Ta2W3CN4 (P-6m2)

The starting structure is that of WN (P-6m2), with 1/5 of the N replaced by C and 2/5 of the W replaced by Ta in one ordered arrangement.

r2SCAN: meta-GGA DFT (VASP), gave the structure
PBEsol: plane-wave DFT (VASP), relaxed for itself
PET-OMat-S: machine-learned potential, relaxed for itself

Computing times, on virtual CPUs of a shared server
Method | k-points | One run
r2SCAN (VASP) | 13×13×2 | not given
r2SCAN (GPAW) | 13×13×2 | 2.8 min on 8 CPUs
PBEsol (VASP) | 13×13×2 | not given
TPSS (VASP) | 13×13×2 | not given
PET-OMat-S | n/a | under 1 s on 1 CPU
One run is the wall time to compute the 10-atom cell from scratch, at fixed geometry with those k-points, plus any analysis of its bands, orbitals and charges, which differs between methods.

The density of states is a broadened average over interpolated bands, and can be 20% or more from the value at the Fermi level itself. The formation energy's elemental references include diamond-cubic C. The k-mesh alone can make changes of about 3% in the density of states, so its trend here is hardly resolved.

The crystal is hexagonal (P-6m2). Its primitive cell in POSCAR format:
Ta2W3CN4
1.0
0 -2.5281 1.4596
0 2.5281 1.4596
-14.3836 0 0
C N Ta W
1 4 2 3
Direct
0.6667 0.3333 0
0.6667 0.3333 0.209
0.6667 0.3333 0.4011
0.6667 0.3333 0.5989
0.6667 0.3333 0.791
0 0 0.0997
0 0 0.9003
0 0 0.3026
0 0 0.5
0 0 0.6974

At 0 K, PBEsol finds no imaginary vibration at the zone centre.

Property | Method and value
Formation energy (eV/atom) | r2SCAN gives −0.496, PBEsol gives −0.560, PET-OMat-S gives −0.468
Volume per atom (Å³) | r2SCAN gives 10.61, PBEsol gives 10.44, PET-OMat-S gives 10.72
Bulk modulus (GPa) | PBEsol gives 374, PET-OMat-S gives 335
Density of states at E_F (states/eV per atom) | r2SCAN gives 0.36, PBEsol gives 0.40
Shear modulus (GPa) | PBEsol gives 181, PET-OMat-S gives 147
Debye temperature from elasticity (K) | PBEsol gives 517, PET-OMat-S gives 469
Highest phonon at Γ (cm⁻¹) | PBEsol gives 711, PET-OMat-S gives 703

It has no band gap in r2SCAN, and the states at the Fermi level are mainly W d.